Relaxed structures: SnGe7

In SnGe7, every Sn atom was replaced by Si or Pb. Each began in the structure of SnGe7, and the atoms and the lattice relaxed within its symmetry.

SiGe7 (Pmm2), relaxed in LDA (GPAW):
{"group": "Pmm2", "cell": {"a": 3.954, "b": 12.96, "c": 6.839}, "sites": [["Ge", "2g", 0, 0.0944, 0.6675], ["Ge", "2g", 0, 0.1599, 0], ["Ge", "2g", 0, 0.4054, 0.3291], ["Ge", "2h", 0.5, 0.0946, 0.1652], ["Ge", "2h", 0.5, 0.1568, 0.4997], ["Ge", "2h", 0.5, 0.3439, 0.5003], ["Ge", "2h", 0.5, 0.4051, 0.8382], ["Si", "2g", 0, 0.3437, 0]]}
